Relaxed structures: In3GaN4

In In3GaN4, one N atom in 16 (site 2 of 4) was replaced by C, O or S. All runs used one cell of 32 atoms, in which the atoms and the lattice relaxed.

C substituting for N (site 2 of 4) in In3GaN4 (P3m1), 1 in 16, relaxed in PBEsol (VASP):
{"group": "P3m1", "cell": {"a": 6.891, "c": 11.308}, "sites": [["C", "1a", 0, 0, 0.174], ["Ga", "1a", 0, 0, 0.0019], ["Ga", "3d", 0.0023, 0.5011, 0.0027], ["In", "1a", 0, 0, 0.5006], ["In", "1c", "2/3", "1/3", 0.2399], ["In", "1c", "2/3", "1/3", 0.7624], ["In", "3d", 0.1664, 0.3327, 0.2445], ["In", "3d", 0.1669, 0.3338, 0.7592], ["In", "3d", 0.5009, 0.0019, 0.5022], ["N", "1a", 0, 0, 0.6912], ["N", "1c", "2/3", "1/3", 0.4309], ["N", "1c", "2/3", "1/3", 0.9553], ["N", "3d", 0.0019, 0.501, 0.1747], ["N", "3d", 0.1679, 0.3358, 0.4348], ["N", "3d", 0.1681, 0.3362, 0.9511], ["N", "3d", 0.5009, 0.0017, 0.692]]}

C substituting for N (site 2 of 4) in In3GaN4 (P3m1), 1 in 16, relaxed in r2SCAN+rVV10 (VASP):
{"group": "P3m1", "cell": {"a": 6.896, "c": 11.312}, "sites": [["C", "1a", 0, 0, 0.1741], ["Ga", "1a", 0, 0, 0.0021], ["Ga", "3d", 0.0024, 0.5012, 0.0029], ["In", "1a", 0, 0, 0.5004], ["In", "1c", "2/3", "1/3", 0.2397], ["In", "1c", "2/3", "1/3", 0.7625], ["In", "3d", 0.1665, 0.3331, 0.2444], ["In", "3d", 0.1669, 0.3338, 0.7591], ["In", "3d", 0.5009, 0.0019, 0.502], ["N", "1a", 0, 0, 0.6911], ["N", "1c", "2/3", "1/3", 0.4308], ["N", "1c", "2/3", "1/3", 0.9556], ["N", "3d", 0.0019, 0.501, 0.1747], ["N", "3d", 0.1679, 0.3358, 0.4349], ["N", "3d", 0.1681, 0.3362, 0.9512], ["N", "3d", 0.5009, 0.0018, 0.692]]}

O substituting for N (site 2 of 4) in In3GaN4 (P3m1), 1 in 16, relaxed in PBEsol (VASP):
{"group": "P3m1", "cell": {"a": 6.898, "c": 11.286}, "sites": [["Ga", "1a", 0, 0, 0.9948], ["Ga", "3d", 0.5011, 0.0022, 0.0023], ["In", "1a", 0, 0, 0.5023], ["In", "1c", "2/3", "1/3", 0.2444], ["In", "1c", "2/3", "1/3", 0.7599], ["In", "3d", 0.1669, 0.3338, 0.7601], ["In", "3d", 0.1703, 0.3407, 0.2435], ["In", "3d", 0.5001, 0.0001, 0.5021], ["N", "1a", 0, 0, 0.6932], ["N", "1c", "2/3", "1/3", 0.4341], ["N", "1c", "2/3", "1/3", 0.9538], ["N", "3d", 0.0002, 0.5001, 0.693], ["N", "3d", 0.1658, 0.3317, 0.9554], ["N", "3d", 0.1661, 0.3322, 0.4322], ["N", "3d", 0.5008, 0.0016, 0.1738], ["O", "1a", 0, 0, 0.1707]]}

O substituting for N (site 2 of 4) in In3GaN4 (P3m1), 1 in 16, relaxed in r2SCAN+rVV10 (VASP):
{"group": "P3m1", "cell": {"a": 6.901, "c": 11.291}, "sites": [["Ga", "1a", 0, 0, 0.9952], ["Ga", "3d", 0.5013, 0.0026, 0.0026], ["In", "1a", 0, 0, 0.5023], ["In", "1c", "2/3", "1/3", 0.2443], ["In", "1c", "2/3", "1/3", 0.7597], ["In", "3d", 0, 0.5, 0.5019], ["In", "3d", 0.1669, 0.3338, 0.7603], ["In", "3d", 0.1701, 0.3403, 0.2431], ["N", "1a", 0, 0, 0.6933], ["N", "1c", "2/3", "1/3", 0.434], ["N", "1c", "2/3", "1/3", 0.9538], ["N", "3d", 0.0004, 0.5002, 0.693], ["N", "3d", 0.1658, 0.3316, 0.9558], ["N", "3d", 0.166, 0.3321, 0.4319], ["N", "3d", 0.5008, 0.0017, 0.1739], ["O", "1a", 0, 0, 0.1704]]}

S substituting for N (site 2 of 4) in In3GaN4 (P3m1), 1 in 16, relaxed in PBEsol (VASP):
{"group": "P3m1", "cell": {"a": 6.962, "c": 11.433}, "sites": [["Ga", "1a", 0, 0, 0.9709], ["Ga", "3d", 0.0004, 0.5002, 0.0015], ["In", "1a", 0, 0, 0.5028], ["In", "1c", "2/3", "1/3", 0.241], ["In", "1c", "2/3", "1/3", 0.7636], ["In", "3d", 0.1683, 0.3366, 0.7556], ["In", "3d", 0.1841, 0.3681, 0.2545], ["In", "3d", 0.5026, 0.0052, 0.5052], ["N", "1a", 0, 0, 0.6935], ["N", "1c", "2/3", "1/3", 0.4308], ["N", "1c", "2/3", "1/3", 0.9558], ["N", "3d", 0.1679, 0.3358, 0.9478], ["N", "3d", 0.1682, 0.3364, 0.4395], ["N", "3d", 0.5004, 0.0007, 0.1727], ["N", "3d", 0.5019, 0.0038, 0.6931], ["S", "1a", 0, 0, 0.1719]]}

S substituting for N (site 2 of 4) in In3GaN4 (P3m1), 1 in 16, relaxed in r2SCAN+rVV10 (VASP):
{"group": "P3m1", "cell": {"a": 6.966, "c": 11.44}, "sites": [["Ga", "1a", 0, 0, 0.9715], ["Ga", "3d", 0.0005, 0.5003, 0.0018], ["In", "1a", 0, 0, 0.5028], ["In", "1c", "2/3", "1/3", 0.2406], ["In", "1c", "2/3", "1/3", 0.7638], ["In", "3d", 0.1683, 0.3367, 0.7557], ["In", "3d", 0.1841, 0.3682, 0.2542], ["In", "3d", 0.5027, 0.0053, 0.5051], ["N", "1a", 0, 0, 0.6936], ["N", "1c", "2/3", "1/3", 0.4305], ["N", "1c", "2/3", "1/3", 0.956], ["N", "3d", 0.1679, 0.3358, 0.9481], ["N", "3d", 0.1682, 0.3363, 0.4392], ["N", "3d", 0.5003, 0.0006, 0.1727], ["N", "3d", 0.5019, 0.0038, 0.693], ["S", "1a", 0, 0, 0.172]]}
